Triclinic Sc2Nb2AuAg from first principles

This crystal was derived from Sc2Nb2AuAg (Cm; itself made from Zr2Au by substitution) by rearranging the Sc and Nb atoms into a pattern of space group P-1.

Method
PBE: plane-wave DFT, gave the structure
PET-OMat-S: machine-learned potential, relaxed for itself

Computing times, on virtual CPUs of a shared Intel Xeon (Granite Rapids) server
Method | k-points | One run
PBE | 6×5×5 | 3.8 min on 2 CPUs
PET-OMat-S | n/a | under 1 s on 1 CPU
One run is the wall time to compute the 12-atom cell from scratch, at fixed geometry with those k-points, plus any analysis of its bands, orbitals and charges, which differs between methods.

The density of states is a broadened average over interpolated bands, and can be 20% or more from the value at the Fermi level itself. The k-mesh alone can make changes of about 3% in the density of states, so its trend here is hardly resolved.

Structure
The crystal is triclinic, P-1 (No. 2), with a = 6.299 Å, b = 6.392 Å, c = 6.967 Å, α = 95.8°, β = 116.4°, γ = 105.1°. Its sites are Sc 2i (0.501, 0.318, 0.338), 2i (0.242, 0.316, 0.823); Nb 2i (0.006, 0.659, 0.671), 2i (0.230, 0.655, 0.159); Ag 1a (0, 0, 0), 1d (1/2, 0, 0); Au 2i (0.259, 0.023, 0.506).

Stability
At 0 K, PET-OMat-S finds no imaginary vibration at the zone centre.

Properties
Method | Formation energy (eV/atom) | Volume per atom (Å³) | Bulk modulus (GPa) | Density of states within 0.4 eV of E_F (states/eV per atom)
PBE | −0.116 | 19.57 | n/a | 0.79
PET-OMat-S | −0.134 | 19.60 | 102 | n/a

It has no band gap in PBE, and the states at the Fermi level are mainly Nb d and Sc d.